Relaxed structures from a DFT study of Mg on Ti's site in SrTiO3 (Pm-3m)

They can include metastable forms and reference structures, such as a clean host or a free molecule. Learned potentials proposed many of the starting structures, and made any amorphous part.

A periodic cell (MgO36Sr12Ti11, charge -2), relaxed in r2SCAN:
60
Lattice="3.9067 7.8133 3.9067 3.9067 3.9067 -7.8133 -3.9067 7.8133 -3.9067" pbc="T T T"
Sr 0.02 11.731 -11.693
O -0.007 9.94 -9.785
Sr 0.01 7.82 -7.822
O 1.937 9.862 -7.807
Sr 0.042 11.725 -7.837
O 1.959 13.543 -7.752
O 2.14 7.825 -5.956
O 2.134 15.624 -5.965
O -0.018 6.075 -5.874
O 0.006 9.572 -5.857
Ti 1.974 9.774 -5.863
O 3.896 9.996 -5.895
Ti 1.971 13.667 -5.912
O 3.841 5.662 -5.84
Ti 2.008 5.858 -5.85
Ti 5.871 9.728 -5.839
Ti -1.931 9.779 -5.808
O 3.901 13.48 -5.839
O 5.665 15.607 -5.77
O 5.662 7.891 -5.747
O 1.743 11.709 -5.726
O -1.963 9.896 -3.97
Sr -0.005 3.912 -3.895
O 1.91 5.98 -3.9
Sr 0.004 7.835 -3.898
Sr 3.923 7.798 -3.906
O 1.999 9.647 -3.917
O 5.847 9.911 -3.906
Sr -0.017 11.722 -3.881
Sr 3.931 11.722 -3.918
O 5.862 13.575 -3.91
O 1.936 13.784 -3.893
O 1.971 17.472 -3.924
O 2.156 3.914 -2.09
O -1.757 7.739 -2.07
O 2.173 11.723 -2.068
O -0.001 2.153 -1.976
Ti -1.942 5.897 -1.969
O 3.891 6.048 -1.955
Mg -1.949 9.768 -1.953
Ti 1.913 9.781 -1.957
O 0.073 9.968 -1.975
Ti 1.985 13.686 -1.974
O 0.004 5.635 -1.92
Ti 1.963 5.864 -1.944
O 1.771 7.803 -1.862
O 3.928 9.561 -1.944
Ti 5.847 9.77 -1.93
O 0.001 13.497 -1.939
O 1.76 15.631 -1.857
O 5.641 11.723 -1.845
Sr 0.028 3.89 0.028
O 1.965 5.762 -0.009
Sr -0.008 7.837 -0.02
Sr 3.919 7.815 0.006
O 1.955 9.875 -0.006
Sr 0.003 11.714 -0.01
O 1.967 13.537 -0.008
O 2.148 7.841 1.85
Ti 1.974 9.764 1.956

A periodic cell (MgO78Sr26Ti25, charge -2), relaxed in r2SCAN:
130
Lattice="11.72 3.9067 0 0 11.72 -3.9067 3.9067 0 11.72" pbc="T T T"
Ti 1.945 9.817 -1.957
Ti 5.848 9.764 -1.951
Ti 9.764 9.764 -1.952
O 7.813 9.896 -1.959
O 2.093 11.648 -2.011
O 9.912 11.708 -1.996
O 7.837 13.512 -1.951
Ti 9.739 13.673 -1.954
O 11.717 13.796 -1.963
O 1.8 7.784 -1.913
O 3.914 9.586 -1.948
O 5.732 11.701 -1.913
O 1.95 2.002 -0.066
Sr 0.017 0.025 0.018
Sr 3.885 3.891 0.02
Sr 7.816 3.904 0.001
O 1.952 5.818 -0.007
O 9.74 5.811 0.002
O 5.836 5.907 -0.005
Sr 3.897 7.804 0.003
Sr 7.817 7.806 0.005
Sr 11.739 7.79 0.017
O 5.865 9.709 -0.005
O 1.945 9.805 0.005
O 9.754 9.822 0.003
Sr 3.883 11.741 -0.019
Sr 7.804 11.726 -0.005
Sr 11.724 11.727 -0.004
O 9.783 13.623 0.004
O 3.973 2.087 1.944
O 6.018 3.91 1.9
Ti 9.813 5.85 1.942
O 2.099 7.839 1.911
O 9.886 7.83 1.911
O 3.906 9.936 1.941
O 11.704 9.944 1.948
O 6.007 11.722 1.893
Mg 1.949 1.952 1.952
Ti 5.806 1.961 1.963
O 9.601 3.901 2.006
O 1.805 3.975 2.01
O 3.902 5.735 1.96
O 11.646 5.724 1.961
Ti 1.957 5.807 1.957
Ti 5.881 5.858 1.953
O 7.781 6.019 1.95
O 5.706 7.823 1.994
O 7.805 9.634 1.958
Ti 1.958 9.742 1.951
Ti 5.858 9.768 1.951
Ti 9.774 9.768 1.95
O 9.604 11.731 2.004
O 11.718 13.535 1.963
Ti 9.768 13.673 1.952
O 5.878 1.998 3.904
Sr 3.884 3.88 3.887
Sr 7.806 3.907 3.904
Sr 11.735 3.92 3.885
O 5.848 5.806 3.903
O 9.728 5.913 3.917
Sr 3.905 7.801 3.897
Sr 7.821 7.811 3.895
Sr 11.736 7.784 3.889
O 9.77 9.722 3.907
O 5.848 9.813 3.897
O 13.658 9.844 3.922
Sr 3.901 11.728 3.907
Sr 7.801 11.724 3.912
Sr 11.727 11.718 3.906
O 13.687 13.62 3.917
O 9.771 13.727 3.904
O 1.948 1.902 3.971
O 9.912 3.91 5.808
Ti 13.67 5.842 5.808
O 6.006 7.807 5.787
O 13.81 7.825 5.834
O 9.91 11.717 5.812
O 11.725 13.822 5.845
O 3.908 1.812 5.878
Ti 5.859 1.952 5.881
O 7.819 2.115 5.856
O 5.704 3.908 5.888
O 13.521 3.907 5.933
O 7.8 5.707 5.872
Ti 5.856 5.859 5.859
Ti 9.765 5.857 5.854
O 3.897 6.011 5.856
O 11.7 6.009 5.875
O 9.615 7.813 5.907
O 3.908 9.613 5.864
O 11.713 9.621 5.868
Ti 5.857 9.772 5.86
Ti 9.764 9.765 5.859
Ti 13.672 9.759 5.86
O 7.812 9.909 5.851
O 5.715 11.705 5.885
O 13.519 11.723 5.932
Ti 9.764 13.674 5.865
Ti 13.674 13.672 5.86
O 5.872 1.898 7.787
Sr 3.907 3.897 7.812
Sr 7.808 3.902 7.821
Sr 11.721 3.908 7.804
O 9.753 5.803 7.814
O 5.839 5.909 7.802
O 13.653 5.913 7.838
Sr 3.903 7.823 7.823
Sr 7.801 7.812 7.814
Sr 11.726 7.806 7.807
O 5.869 9.686 7.797
O 13.676 9.716 7.822
O 9.756 9.807 7.811
Sr 7.791 11.746 7.831
Sr 11.706 11.721 7.824
O 9.798 13.618 7.801
O 13.676 13.726 7.815
O 3.897 2.091 9.748
O 6.004 3.903 9.692
O 13.82 3.901 9.736
Ti 13.671 5.86 9.744
O 9.921 7.799 9.714
O 7.825 1.801 9.751
Ti 5.859 1.968 9.817
O 9.614 3.9 9.816
O 3.898 5.688 9.777
O 11.706 5.695 9.769
Ti 5.851 5.881 9.768
Ti 9.763 5.857 9.767
O 7.807 5.994 9.756
O 13.518 7.808 9.826

A periodic cell (MgO78Sr26Ti25), relaxed in r2SCAN:
130
Lattice="11.72 3.9067 0 0 11.72 -3.9067 3.9067 0 11.72" pbc="T T T"
O 1.929 7.82 -1.961
Ti 9.765 9.768 -1.951
O 5.833 11.726 -1.956
O 11.72 13.703 -1.951
O 5.846 7.83 -1.946
Ti 1.9 9.678 -1.948
Ti 5.841 9.796 -1.949
O 7.807 9.808 -1.943
O 3.85 9.89 -1.945
O 9.847 11.698 -1.92
O 1.822 11.798 -1.947
O 7.856 13.548 -1.941
Ti 9.739 13.678 -1.942
O 2.01 2.022 -0.071
Sr 7.775 7.837 -0.051
Sr 11.72 7.809 -0.059
Sr 3.917 3.881 -0.025
Sr 7.801 3.866 -0.028
O 1.96 5.876 -0.007
O 5.849 5.855 0.015
Sr 3.893 7.803 -0.002
O 9.787 9.737 0.019
O 1.953 9.761 0.007
O 5.859 9.757 -0.002
Sr 3.899 11.734 0.021
Sr 7.813 11.716 0
Sr 11.699 11.698 0.002
O 9.798 13.667 0.02
O 9.944 5.834 0.079
O 5.686 7.794 1.949
O 6.029 11.695 1.946
Ti 5.854 1.968 1.981
Mg 2.087 2.091 1.96
O 4.02 2.098 1.952
O 6.089 3.928 1.956
O 9.601 3.912 1.969
O 1.657 3.978 1.956
O 12.261 4.803 1.967
O 3.903 5.647 1.964
Ti 1.89 5.803 1.961
Ti 5.765 5.836 1.963
Ti 9.61 5.847 1.955
O 7.836 6.086 1.95
O 2.15 7.823 1.964
O 10.099 7.756 1.979
O 7.841 9.534 1.95
Ti 1.969 9.713 1.963
Ti 5.854 9.742 1.96
Ti 9.775 9.721 1.962
O 3.93 9.916 1.956
O 11.716 10.011 1.969
O 9.599 11.693 1.962
O 11.735 13.521 1.972
Ti 9.754 13.62 1.982
O 5.896 1.954 3.92
O 9.927 5.826 3.872
O 1.964 5.863 3.929
O 5.869 5.858 3.903
Sr 3.899 7.798 3.929
O 5.888 9.749 3.902
O 9.773 9.744 3.914
Sr 3.902 11.708 3.907
Sr 7.81 11.707 3.931
Sr 11.721 11.71 3.933
O 9.794 13.646 3.913
O 13.693 13.657 3.918
O 2.012 2.024 3.993
Sr 11.696 3.795 4.05
Sr 3.917 3.878 3.958
Sr 7.801 3.856 3.951
Sr 7.795 7.822 3.958
Sr 11.735 7.812 3.986
O 7.846 5.76 5.812
Ti 13.679 5.828 5.812
O 3.919 9.676 5.847
O 5.809 11.704 5.847
O 11.736 13.732 5.848
O 3.935 1.831 5.917
Ti 5.873 1.923 5.909
O 7.837 2.074 5.865
O 5.777 3.906 5.867
O 9.88 3.895 5.901
O 13.576 3.897 5.895
Ti 5.868 5.839 5.871
Ti 9.794 5.835 5.87
O 3.924 5.947 5.874
O 11.732 5.952 5.918
O 5.967 7.806 5.852
O 9.69 7.798 5.857
O 13.785 7.823 5.936
Ti 5.865 9.743 5.869
O 11.727 9.672 5.882
Ti 13.683 9.74 5.873
O 7.823 9.835 5.868
Ti 9.768 9.754 5.874
O 9.849 11.705 5.876
O 13.602 11.711 5.884
Ti 13.659 13.642 5.855
Ti 9.765 13.658 5.875
Sr 3.871 11.625 7.692
O 5.914 1.937 7.795
Sr 3.918 3.872 7.816
Sr 7.832 3.879 7.817
Sr 11.736 3.895 7.828
O 5.903 5.888 7.805
O 9.776 5.869 7.827
Sr 3.888 7.786 7.813
Sr 7.826 7.801 7.812
Sr 11.733 7.802 7.826
O 5.859 9.761 7.812
O 9.752 9.753 7.824
O 13.677 9.778 7.838
Sr 7.804 11.738 7.82
Sr 11.718 11.718 7.831
O 9.816 13.682 7.805
O 13.69 13.657 7.82
O 13.66 5.853 7.871
O 7.847 1.88 9.748
O 3.925 2.004 9.727
O 5.939 3.916 9.708
Ti 13.691 5.853 9.739
Ti 5.864 1.923 9.827
O 9.722 3.907 9.758
O 13.725 3.897 9.786
O 3.928 5.795 9.755
Ti 5.871 5.803 9.769
O 7.819 5.906 9.781
Ti 9.764 5.856 9.777
O 13.626 7.806 9.803
O 11.726 5.828 9.854

A periodic cell (MgO36Sr12Ti11, charge -2), relaxed in r2SCAN:
60
Lattice="3.9067 7.8133 3.9067 3.9067 3.9067 -7.8133 -3.9067 7.8133 -3.9067" pbc="T T T"
Sr 0.015 11.733 -11.703
Sr 3.923 7.796 -7.794
O 1.962 9.744 -7.809
Sr 0.016 11.733 -7.835
O 1.943 13.667 -7.749
O -0.012 5.875 -5.856
Ti 1.995 5.863 -5.855
O 3.841 5.859 -5.861
O 1.939 7.822 -5.853
O 5.862 7.884 -5.854
Ti 5.864 9.733 -5.854
O 0.01 9.772 -5.886
Ti 1.954 9.766 -5.863
O 3.9 9.793 -5.865
Ti 1.946 13.669 -5.904
O 3.905 13.667 -5.854
Ti 5.858 13.673 -5.86
O 5.853 15.607 -5.861
O 3.898 17.56 -5.858
Ti -1.95 9.769 -5.818
O 1.942 11.711 -5.841
O 1.948 15.626 -5.84
O -1.944 9.772 -3.973
O 1.934 5.871 -3.897
Sr -0.023 7.825 -3.892
Sr 3.927 7.799 -3.923
O 1.973 9.754 -3.916
O 5.862 9.792 -3.899
Sr -0.017 11.706 -3.886
Sr 3.91 11.72 -3.905
O 1.957 13.662 -3.896
O 5.842 13.675 -3.907
Sr 3.904 15.625 -3.909
O 0 1.96 -1.961
O 1.965 3.915 -1.974
Ti -1.96 5.892 -1.96
O -1.955 7.743 -1.961
O 1.966 7.804 -1.963
Mg -1.954 9.767 -1.954
O 0.064 9.767 -1.955
Ti 1.91 9.762 -1.958
O 3.918 9.75 -1.956
O 1.979 11.718 -1.966
O 0.007 13.693 -1.956
Ti 1.97 13.672 -1.972
O 1.958 15.627 -1.974
O 0.006 5.832 -1.95
Ti 1.95 5.859 -1.95
O 3.896 5.855 -1.927
Ti 5.84 9.765 -1.935
O 5.833 11.721 -1.942
O 1.943 5.882 -0.005
Sr -0.018 7.828 -0.018
Sr 3.906 7.814 0.004
O 1.969 9.764 -0.001
O 5.858 9.777 -0.012
Sr -0.019 11.704 -0.019
Sr 3.9 11.717 -0.002
O 1.95 13.647 -0.008
O 1.96 7.831 1.955

A periodic cell (MgO78Sr26Ti25, charge -2), relaxed in r2SCAN:
130
Lattice="11.72 3.9067 0 0 11.72 -3.9067 3.9067 0 11.72" pbc="T T T"
O 1.953 7.786 -1.966
O 3.92 9.738 -1.957
O 7.816 9.746 -1.95
Ti 1.949 9.808 -1.955
Ti 5.858 9.762 -1.953
O 1.954 11.652 -1.959
O 5.883 11.702 -1.957
O 11.719 13.647 -1.953
O 7.84 13.659 -1.954
Ti 9.753 13.673 -1.951
Ti 9.767 9.763 -1.947
O 9.767 11.709 -1.945
O 1.959 1.953 -0.068
Sr 0.021 0.024 0.023
Sr 3.884 3.885 0.024
Sr 7.817 3.907 0.013
O 1.949 5.875 -0.007
O 5.849 5.858 -0.004
O 9.74 5.86 -0.001
Sr 3.895 7.81 0.001
Sr 7.819 7.806 0.006
Sr 11.743 7.79 0.021
O 1.958 9.751 0.007
O 5.861 9.763 -0.005
O 9.766 9.771 0.005
Sr 3.884 11.743 -0.021
Sr 7.808 11.728 -0.004
Sr 11.732 11.723 0
O 9.778 13.674 0.005
O 5.877 3.914 1.949
Ti 9.807 5.862 1.949
O 5.86 7.824 1.945
Ti 5.859 9.77 1.948
O 5.861 11.722 1.941
O 3.975 1.949 1.955
Mg 1.953 1.953 1.954
Ti 5.819 1.952 1.959
O 9.75 3.899 1.959
O 1.952 3.974 1.96
Ti 1.958 5.818 1.956
O 3.908 5.886 1.954
Ti 5.874 5.86 1.952
O 7.786 5.874 1.954
O 11.652 5.863 1.954
O 1.954 7.84 1.967
O 9.745 7.831 1.958
Ti 1.956 9.753 1.953
O 3.911 9.779 1.953
O 7.81 9.786 1.952
Ti 9.769 9.771 1.954
O 11.707 9.796 1.957
O 9.761 11.731 1.955
Ti 9.771 13.679 1.953
O 11.723 13.685 1.955
O 5.886 1.952 3.909
Sr 3.886 3.883 3.884
Sr 7.81 3.906 3.895
Sr 11.742 3.928 3.884
O 5.848 5.861 3.904
O 9.739 5.864 3.92
Sr 3.903 7.808 3.899
Sr 7.814 7.809 3.896
Sr 11.743 7.789 3.883
O 5.862 9.762 3.896
O 9.765 9.772 3.909
O 13.67 9.79 3.925
Sr 3.907 11.732 3.905
Sr 7.809 11.731 3.907
Sr 11.731 11.719 3.902
O 9.786 13.675 3.904
O 13.681 13.672 3.917
O 1.947 1.954 3.975
O 5.859 3.911 5.848
Ti 13.672 5.855 5.819
O 5.859 7.81 5.839
O 5.864 11.707 5.832
O 3.913 1.958 5.876
Ti 5.86 1.955 5.874
O 7.824 1.962 5.861
O 9.763 3.912 5.861
O 13.673 3.905 5.888
O 3.902 5.862 5.865
Ti 5.854 5.859 5.857
O 7.803 5.861 5.865
Ti 9.762 5.86 5.859
O 11.702 5.865 5.884
O 9.761 7.815 5.862
O 13.67 7.826 5.889
O 3.912 9.765 5.856
Ti 5.86 9.768 5.856
O 7.816 9.765 5.855
Ti 9.767 9.767 5.86
O 11.718 9.768 5.866
Ti 13.673 9.765 5.865
O 9.773 11.718 5.859
O 13.675 11.723 5.881
Ti 9.772 13.673 5.862
O 11.731 13.672 5.856
Ti 13.68 13.674 5.864
O 5.872 1.952 7.786
Sr 3.907 3.894 7.817
Sr 7.806 3.902 7.819
Sr 11.728 3.912 7.808
O 5.853 5.861 7.803
O 9.747 5.859 7.817
O 13.662 5.86 7.841
Sr 3.911 7.819 7.822
Sr 7.803 7.814 7.818
Sr 11.724 7.801 7.813
O 5.864 9.743 7.796
O 9.769 9.761 7.812
O 13.671 9.771 7.825
Sr 7.79 11.744 7.837
Sr 11.72 11.724 7.825
O 9.793 13.669 7.801
O 13.685 13.672 7.816
O 7.831 1.949 9.743
O 5.861 3.908 9.738
O 3.9 1.948 9.752
Ti 5.862 1.958 9.809
O 9.771 3.901 9.765
O 13.675 3.902 9.78
O 7.811 5.847 9.766
Ti 5.858 5.873 9.768
Ti 9.762 5.854 9.768
O 11.71 5.851 9.766
Ti 13.673 5.858 9.753
O 9.772 7.802 9.766
O 13.672 7.81 9.78
O 15.623 9.754 9.768

A periodic cell (MgO36Sr12Ti11), relaxed in HSE06:
60
Lattice="3.9067 7.8133 3.9067 3.9067 3.9067 -7.8133 -3.9067 7.8133 -3.9067" pbc="T T T"
Ti 1.886 9.671 -9.791
O 0.007 9.823 -9.781
O 1.885 11.795 -9.773
O 0.629 12.571 -9.758
O -1.919 9.802 -7.831
O 1.984 9.77 -7.826
Sr 3.875 11.739 -7.815
Sr 3.874 15.625 -7.776
O 2.119 5.864 -7.744
Sr -0.058 11.625 -7.688
O 2.054 13.749 -7.714
Ti 1.766 5.882 -5.858
O 2.261 7.792 -5.865
O 5.542 7.904 -5.868
O 0.049 9.611 -5.887
Ti 1.949 9.745 -5.875
Ti 5.756 9.704 -5.866
O 3.902 10.022 -5.888
Ti 5.846 13.602 -5.864
Ti 1.927 13.685 -5.92
O 0.018 6.103 -5.839
Ti -2.015 9.745 -5.794
O 1.824 11.727 -5.848
O 2.052 15.646 -5.809
O 5.789 15.645 -5.843
O 3.953 13.584 -5.746
O 2.098 5.894 -3.964
O -1.885 9.86 -3.998
Sr -0.01 11.738 -3.97
Sr -0.071 7.879 -3.878
O 2.008 9.766 -3.921
O 5.842 9.798 -3.915
Sr 3.856 11.701 -3.926
O 1.961 13.675 -3.854
Sr 3.821 15.649 -3.936
Sr 3.889 7.859 -3.827
O 0.011 2.085 -1.984
O 2.005 3.971 -1.994
O -0.024 5.924 -2.023
Ti 1.942 5.894 -1.958
O 1.882 7.851 -1.967
Ti 1.92 9.798 -1.962
Mg -1.814 9.933 -1.954
O 0.117 9.971 -1.976
O -0.019 13.497 -1.961
Ti 1.841 13.643 -1.991
O 1.802 15.631 -1.951
O 3.906 5.973 -1.91
O 3.941 9.662 -1.924
Ti 5.815 9.786 -1.919
O 2.179 11.754 -1.942
O 5.71 11.768 -1.943
Sr -0.021 3.944 -0.078
O 1.924 5.896 -0.027
Sr 3.887 7.824 -0.025
O 1.945 9.795 0.029
Sr 3.89 11.692 0.019
O 1.933 13.67 -0.003
O 2.096 7.85 1.938
Sr 3.832 7.698 3.812

A periodic cell (MgO36Sr12Ti11, charge -2), relaxed in HSE06:
60
Lattice="3.9067 7.8133 3.9067 3.9067 3.9067 -7.8133 -3.9067 7.8133 -3.9067" pbc="T T T"
O -0.006 9.917 -9.783
Sr 0.011 7.815 -7.823
O 1.941 9.85 -7.805
Sr 0.028 11.717 -7.826
O 1.962 13.556 -7.739
O 2.117 15.625 -5.953
Ti 2.016 5.855 -5.85
O -0.023 6.047 -5.87
O 2.114 7.824 -5.949
O 0.006 9.6 -5.864
Ti 1.974 9.774 -5.863
O 3.893 9.969 -5.889
Ti 1.971 13.669 -5.918
O 3.83 5.684 -5.843
O 5.683 7.902 -5.758
Ti 5.875 9.721 -5.835
Ti -1.934 9.78 -5.8
O 3.902 13.501 -5.839
O 5.69 15.602 -5.774
O 1.77 11.71 -5.738
O -1.961 9.886 -3.982
Sr -0.003 3.911 -3.897
O 1.914 5.972 -3.902
Sr -3.896 7.814 -3.897
Sr 0.008 7.827 -3.906
Sr 3.918 7.807 -3.897
O 1.995 9.657 -3.919
O 5.849 9.898 -3.907
Sr -0.004 11.731 -3.89
Sr 3.927 11.723 -3.911
O 5.861 13.581 -3.908
O 1.933 13.771 -3.888
O 1.971 17.484 -3.928
O 2.132 3.915 -2.08
O -1.779 7.729 -2.059
O 2.146 11.723 -2.058
O -0.002 2.128 -1.976
Ti -1.942 5.906 -1.973
O 3.892 6.024 -1.952
Mg -1.948 9.769 -1.953
Ti 1.905 9.785 -1.956
O 0.084 9.945 -1.974
Ti 1.992 13.687 -1.982
O 0.007 5.661 -1.928
Ti 1.963 5.865 -1.944
O 1.796 7.803 -1.869
O 3.931 9.586 -1.949
Ti 5.839 9.767 -1.921
O 5.669 11.721 -1.852
O 0 13.524 -1.939
O 1.787 15.63 -1.864
Sr 0.014 3.903 0.012
O 1.963 5.776 -0.013
Sr 0.004 7.824 -0.013
Sr 3.917 7.819 0.008
O 1.955 9.864 -0.005
Sr 0.009 11.724 -0.001
O 1.963 13.548 -0.007
O 2.118 7.843 1.857
Ti 1.974 9.768 1.957

A periodic cell (MgO36Sr12Ti11, charge -1, net moment 1 μB), relaxed in HSE06:
60
Lattice="3.9067 7.8133 3.9067 3.9067 3.9067 -7.8133 -3.9067 7.8133 -3.9067" pbc="T T T"
O -0.011 9.89 -9.755
Mg 1.909 13.668 -9.777
O 1.98 9.829 -7.796
Sr 0.036 11.728 -7.807
O 2.022 13.585 -7.759
Sr 3.928 15.673 -7.789
O -0.022 6.013 -5.875
O 2.076 7.823 -5.914
O -0.005 9.627 -5.93
Ti 1.951 9.774 -5.894
Ti 1.992 13.673 -5.92
O 2.087 15.63 -5.945
O 3.824 5.704 -5.844
Ti 2.007 5.853 -5.83
O 5.698 7.9 -5.771
Ti 5.878 9.716 -5.821
Ti -1.93 9.781 -5.806
O 3.867 9.929 -5.793
O 1.792 11.712 -5.765
O 3.9 13.527 -5.811
Ti 5.873 13.677 -5.822
O 5.706 15.598 -5.788
O -1.928 9.869 -3.984
Sr 0.018 3.925 -3.879
O 1.912 5.951 -3.904
Sr -3.885 7.814 -3.91
Sr -0.005 7.795 -3.929
Sr 3.939 7.788 -3.921
O 1.814 9.69 -3.866
O 5.881 9.889 -3.9
Sr 3.942 11.743 -3.908
Sr 0.004 11.775 -3.922
O 5.864 13.593 -3.912
O 1.927 13.753 -3.893
Sr 3.911 15.617 -3.912
O 1.925 17.494 -3.945
O 2.101 3.913 -2.073
O -0.014 2.096 -1.994
Ti -1.905 5.91 -1.981
O 3.901 5.989 -1.966
O -1.821 7.723 -2.046
O 3.898 9.599 -1.994
O 0.049 9.895 -1.992
O 2.121 11.716 -2.043
O -0.002 13.552 -1.953
Ti 1.994 13.677 -1.983
O 0.007 5.685 -1.947
Ti 1.977 5.874 -1.937
O 1.825 7.8 -1.879
Ti 2.062 9.769 -1.94
Ti 5.915 9.775 -1.916
O 5.679 11.713 -1.866
O 1.811 15.625 -1.88
Sr 0.017 3.904 0.014
O 1.933 5.789 -0.01
Sr 0.034 7.797 0.024
Sr 3.94 7.792 0.034
O 1.869 9.851 -0.043
O 1.952 13.559 -0.005
O 2.074 7.843 1.852

A periodic cell (MgO36Sr12Ti11), relaxed in DD-RSH-CAM:
60
Lattice="3.9067 7.8133 3.9067 3.9067 3.9067 -7.8133 -3.9067 7.8133 -3.9067" pbc="T T T"
Ti 1.886 9.664 -9.793
O 0.006 9.808 -9.779
O 1.915 11.773 -9.771
O 0.676 12.544 -9.755
O -1.925 9.8 -7.836
O 1.983 9.768 -7.827
Sr 3.874 11.742 -7.813
Sr 3.874 15.617 -7.777
O 2.103 5.865 -7.738
Sr -0.064 11.63 -7.695
O 2.055 13.751 -7.694
Ti 1.744 5.882 -5.857
O 2.223 7.789 -5.867
O 5.585 7.917 -5.863
O 0.05 9.632 -5.891
Ti 5.761 9.715 -5.866
Ti 1.947 9.751 -5.879
O 3.902 9.993 -5.888
Ti 5.845 13.611 -5.862
Ti 1.927 13.687 -5.908
O 0.004 6.079 -5.844
Ti -2.016 9.749 -5.799
O 1.844 11.728 -5.846
O 5.807 15.643 -5.842
O 2.029 15.652 -5.813
O 3.951 13.606 -5.745
O 2.081 5.898 -3.968
O -1.879 9.862 -4.013
Sr -0.019 11.733 -3.97
Sr -0.08 7.885 -3.875
O 2.007 9.77 -3.924
O 5.844 9.798 -3.915
Sr 3.85 11.698 -3.935
Sr 3.812 15.654 -3.94
Sr 3.884 7.864 -3.838
O 1.949 13.678 -3.846
O 0.008 2.068 -1.978
O 1.993 3.973 -1.998
O -0.026 5.921 -2.015
Ti 1.94 5.89 -1.959
O 1.906 7.846 -1.965
Ti 1.928 9.793 -1.963
Mg -1.795 9.93 -1.953
O 0.136 9.947 -1.974
O -0.017 13.526 -1.96
Ti 1.843 13.651 -1.982
O 1.816 15.637 -1.953
O 3.904 5.962 -1.919
O 3.944 9.685 -1.932
Ti 5.819 9.793 -1.919
O 2.145 11.756 -1.948
O 5.724 11.775 -1.946
Sr -0.015 3.938 -0.067
O 1.925 5.898 -0.03
Sr 3.884 7.826 -0.024
O 1.954 9.793 0.03
Sr 3.887 11.683 0.019
O 1.926 13.663 0.001
O 2.072 7.861 1.943
Sr 3.831 7.707 3.819

A periodic cell (MgO36Sr12Ti11, charge -2), relaxed in DD-RSH-CAM:
60
Lattice="3.9067 7.8133 3.9067 3.9067 3.9067 -7.8133 -3.9067 7.8133 -3.9067" pbc="T T T"
O -0.003 9.895 -9.783
Sr 0.014 7.82 -7.824
O 1.945 9.838 -7.802
Sr 0.028 11.723 -7.828
O 1.961 13.571 -7.725
Ti 2.009 5.856 -5.85
O -0.03 6.024 -5.869
O 2.089 7.823 -5.938
O 0.006 9.624 -5.868
Ti 1.972 9.772 -5.861
O 3.891 9.948 -5.887
Ti 1.968 13.668 -5.911
O 2.094 15.625 -5.939
O 3.817 5.708 -5.845
O 5.707 7.914 -5.769
Ti 5.874 9.728 -5.84
Ti -1.935 9.78 -5.808
O 3.901 13.525 -5.835
O 5.714 15.597 -5.783
O 1.794 11.708 -5.749
O -1.96 9.871 -3.996
Sr 0 3.911 -3.899
O 1.914 5.96 -3.902
Sr -3.888 7.817 -3.895
Sr 0.002 7.833 -3.9
Sr 3.922 7.803 -3.904
O 1.994 9.67 -3.918
O 5.853 9.885 -3.91
Sr -0.007 11.724 -3.888
Sr 3.925 11.721 -3.909
O 5.857 13.594 -3.908
O 1.935 13.758 -3.88
O 1.967 17.497 -3.936
O 2.109 3.917 -2.069
O -0.004 2.103 -1.977
Ti -1.942 5.9 -1.969
O -1.801 7.717 -2.046
O 3.938 9.607 -1.951
Mg -1.948 9.769 -1.953
Ti 1.911 9.783 -1.956
O 0.096 9.922 -1.972
O 2.124 11.723 -2.045
Ti 1.987 13.685 -1.977
O 0.01 5.684 -1.932
Ti 1.964 5.865 -1.946
O 3.893 6.002 -1.949
O 1.821 7.803 -1.881
Ti 5.843 9.767 -1.925
O 5.692 11.721 -1.868
O -0.002 13.548 -1.94
O 1.81 15.629 -1.879
Sr 0.02 3.901 0.017
O 1.962 5.792 -0.016
Sr 0.003 7.83 -0.017
Sr 3.914 7.817 0.009
O 1.96 9.85 -0.004
Sr 0.006 11.718 -0.004
O 1.961 13.56 -0.003
O 2.096 7.847 1.87
Ti 1.971 9.768 1.956

A periodic cell (MgO36Sr12Ti11, charge -1, net moment 1 μB), relaxed in DD-RSH-CAM:
60
Lattice="3.9067 7.8133 3.9067 3.9067 3.9067 -7.8133 -3.9067 7.8133 -3.9067" pbc="T T T"
O -0.011 9.861 -9.761
Mg 1.877 13.667 -9.773
Sr 0.016 7.806 -7.815
O 1.978 9.81 -7.791
Sr 0.039 11.73 -7.809
Sr 3.934 15.683 -7.779
O 2.01 13.601 -7.74
O -0.035 5.989 -5.871
O 2.048 7.822 -5.899
O -0.002 9.653 -5.931
Ti 1.953 9.772 -5.879
Ti 1.993 13.676 -5.919
O 2.065 15.631 -5.926
O 3.793 5.728 -5.848
Ti 1.99 5.852 -5.838
O 5.716 7.916 -5.789
Ti 5.881 9.722 -5.821
Ti -1.921 9.781 -5.809
O 3.87 9.908 -5.808
O 1.82 11.712 -5.777
O 3.899 13.556 -5.811
Ti 5.872 13.678 -5.834
O 5.733 15.591 -5.805
O -1.917 9.85 -3.995
O 1.933 17.514 -3.95
Sr 0.025 3.927 -3.873
O 1.911 5.931 -3.906
Sr -3.876 7.819 -3.909
Sr -0.004 7.791 -3.934
Sr 3.949 7.782 -3.93
O 1.831 9.701 -3.869
O 5.879 9.87 -3.9
Sr 3.946 11.746 -3.917
Sr 0.008 11.781 -3.932
O 5.862 13.611 -3.919
O 1.925 13.737 -3.882
O 2.073 3.915 -2.051
O -0.011 2.067 -1.993
Ti -1.901 5.904 -1.97
O 3.895 5.963 -1.96
O -1.845 7.708 -2.027
O 3.905 9.623 -1.986
Ti 2.084 9.764 -1.957
O 0.034 9.876 -1.968
O 2.094 11.71 -2.032
O -0.004 13.574 -1.951
Ti 1.987 13.671 -1.981
O 0.007 5.711 -1.945
Ti 1.974 5.878 -1.938
O 1.844 7.801 -1.901
Ti 5.918 9.776 -1.915
O 5.703 11.711 -1.885
O 1.838 15.625 -1.898
O 1.861 9.832 -0.059
Sr 0.021 3.902 0.019
O 1.938 5.81 -0.013
Sr 0.036 7.792 0.03
Sr 3.944 7.793 0.04
O 1.953 13.578 0.001
O 2.054 7.85 1.867
